Fe2GeSi (Pmn21)

The starting structure is that of NiSi (Pnma), with half of the Si replaced by Ge and Ni replaced by Fe in one ordered arrangement.

Method
The geometry is from PBEsol (GPAW, 550 eV cutoff) under symmetry constraints. Values from the machine-learned potential MACE-MPA-0 follow a separate relaxation.

Computing times, on virtual CPUs of a shared server
Method | k-points | One run
PBEsol (GPAW) | 13×7×7 | 3.4 min on 8 CPUs
MACE-MPA-0 | n/a | under 1 s on 1 CPU
One run is the wall time to compute the 8-atom cell from scratch, at fixed geometry with those k-points, plus any analysis of its bands, orbitals and charges, which differs between methods.

The density of states is a broadened average over interpolated bands, and can be 20% or more from the value at the Fermi level itself. Bulk Fe2GeSi was computed with parallel spins. At its relaxed geometry under PBEsol, one antiparallel start ends about 70 meV per magnetic atom higher, and no other order was tried.

Structure
data_Fe2GeSi
_symmetry_space_group_name_H-M 'Pmn21'
_symmetry_Int_Tables_number 31
_cell_length_a 3.019
_cell_length_b 5.493
_cell_length_c 5.996
_cell_angle_alpha 90
_cell_angle_beta 90
_cell_angle_gamma 90
loop_
_atom_site_label
_atom_site_fract_x
_atom_site_fract_y
_atom_site_fract_z
Si1 0 0.9312 0.4353
Fe1 0 0.7684 0.8149
Fe2 0 0.2445 0.6856
Ge1 0 0.4355 0.0642

Properties
Formation energy (eV/atom): PBEsol gives −0.286, MACE-MPA-0 gives −0.208
Spin moment per atom (μB): PBEsol gives 0.65
Volume per atom (Å³): PBEsol gives 12.43, MACE-MPA-0 gives 12.59
Bulk modulus (GPa): MACE-MPA-0 gives 137
Density of states at E_F (states/eV per atom): PBEsol gives 0.81

It has no band gap in PBEsol, and the states at the Fermi level are mainly Fe d.

Stability
At 0 K, MACE-MPA-0 finds no imaginary vibration in a supercell of 16 atoms.